Relaxed structures: Ta6WC7

Films of Ta6WC7 were cut with (001) or (100) faces. Each has the bulk's composition, and bare surfaces. Indices refer to the conventional cell of the ordered crystal (C2/m). On the cubic axes of the simpler crystal in which Ta and W aren't told apart, (001) is of the type {210} and (100) is of the type {310}. The in-plane lattice was held at the bulk's, and all atoms relaxed.

Ta6WC7 (C2/m), relaxed in PBEsol:
{"group": "C2/m", "cell": {"a": 9.899, "b": 4.42, "c": 7.003, "beta": 98.11}, "sites": [["C", "2b", 0, 0.5, 0], ["C", "4i", 0.0716, 0, 0.7154], ["C", "4i", 0.1424, 0.5, 0.4275], ["C", "4i", 0.2137, 0, 0.1422], ["Ta", "4i", 0.0709, 0.5, 0.7147], ["Ta", "4i", 0.1432, 0, 0.4271], ["Ta", "4i", 0.2143, 0.5, 0.1412], ["W", "2a", 0, 0, 0]]}

The (001) surface of Ta6WC7 (C2/m), 13.9 Å film, relaxed in r2SCAN:
28
Lattice="5.449 0.001 0 -1.8106 4.0553 0 0 0 25.861" pbc="T T F"
C 2.762 1.233 6.445
Ta 1.887 3.274 6.693
C 3.59 4.035 7.428
Ta 4.416 1.972 7.592
Ta 1.663 0.742 8.368
C 0.928 2.846 8.433
C 3.608 1.611 9.422
W 2.766 3.667 9.574
C 0.927 0.414 10.435
Ta 0.037 2.448 10.399
Ta 2.729 1.218 11.382
C 1.805 3.238 11.474
Ta 0.008 0.003 12.406
C 4.533 2.024 12.425
C 1.835 0.819 13.437
Ta 0.911 2.839 13.455
C 2.753 3.661 14.387
Ta 3.639 1.625 14.479
C -0.008 2.428 15.426
Ta 0.882 0.394 15.462
W 1.792 3.232 16.287
C 2.76 1.232 16.439
C 3.629 4.052 17.428
Ta -0.744 2.1 17.493
Ta 1.952 0.872 18.269
C 0.968 2.864 18.433
Ta 2.67 3.624 19.168
C 3.606 1.61 19.416

The (001) surface of Ta6WC7 (C2/m), 13.9 Å film, relaxed in PBEsol:
28
Lattice="5.4207 0 0 -1.8019 4.0359 0 0 0 25.861" pbc="T T F"
C 2.747 1.227 6.474
Ta 1.876 3.258 6.718
C 3.577 4.017 7.457
Ta 4.409 1.969 7.615
Ta 1.674 0.748 8.404
C 0.925 2.833 8.464
C 3.589 1.602 9.442
W 2.739 3.643 9.579
C 0.911 0.407 10.447
Ta 0.023 2.431 10.422
Ta 2.707 1.209 11.402
C 1.798 3.223 11.472
Ta 0.007 0.003 12.419
C 4.507 2.012 12.427
C 1.827 0.816 13.434
Ta 0.906 2.825 13.442
C 2.735 3.641 14.389
Ta 3.627 1.62 14.459
Ta 0.89 0.398 15.439
C 0.002 2.421 15.415
W 1.794 3.221 16.282
C 2.745 1.226 16.419
C 3.608 4.031 17.397
Ta -0.761 2.081 17.457
Ta 1.925 0.86 18.246
C 0.955 2.847 18.404
Ta 2.657 3.606 19.143
C 3.587 1.602 19.387

The (100) surface of Ta6WC7 (C2/m), 9.8 Å film, relaxed in r2SCAN:
28
Lattice="4.4411 0 0 0 7.0384 0 0 0 22.1024" pbc="T T F"
C 2.221 5.552 6.431
Ta 0 5.492 6.67
C 0 3.526 7.147
Ta 2.221 3.563 7.377
C 2.221 1.46 7.803
Ta 0 1.528 7.999
W 2.221 6.557 8.347
C 0 6.351 8.566
Ta 0 4.256 9.348
C 2.221 4.257 9.315
C 0 2.101 9.965
Ta 2.221 2.073 10.093
C 2.221 7.018 10.607
Ta 0 7.002 10.712
Ta 2.221 4.971 11.391
C 0 4.955 11.496
Ta 0 2.861 12.009
C 2.221 2.833 12.138
C 0 0.678 12.787
Ta 2.221 0.678 12.754
C 2.221 5.621 13.536
W 0 5.415 13.755
Ta 2.221 3.406 14.103
C 0 3.475 14.299
Ta 0 1.371 14.725
C 2.221 1.408 14.956
Ta 2.221 6.481 15.432
C 0 6.421 15.672

The (100) surface of Ta6WC7 (C2/m), 9.8 Å film, relaxed in PBEsol:
28
Lattice="4.4199 0 0 0 7.0034 0 0 0 22.1024" pbc="T T F"
C 2.21 5.537 6.465
Ta 0 5.473 6.69
C 0 3.508 7.174
Ta 2.21 3.546 7.39
C 2.21 1.443 7.818
Ta 0 1.507 8.004
W 2.21 6.5 8.429
C 0 6.312 8.578
C 2.21 4.248 9.326
Ta 0 4.224 9.364
C 0 2.093 9.971
Ta 2.21 2.08 10.075
C 2.21 6.983 10.625
Ta 0 6.982 10.692
Ta 2.21 4.932 11.411
C 0 4.931 11.477
Ta 0 2.83 12.027
C 2.21 2.817 12.131
Ta 2.21 0.686 12.739
C 0 0.661 12.776
C 2.21 5.601 13.524
W 0 5.414 13.674
Ta 2.21 3.403 14.098
C 0 3.467 14.284
Ta 0 1.364 14.712
C 2.21 1.402 14.928
Ta 2.21 6.441 15.413
C 0 6.376 15.637
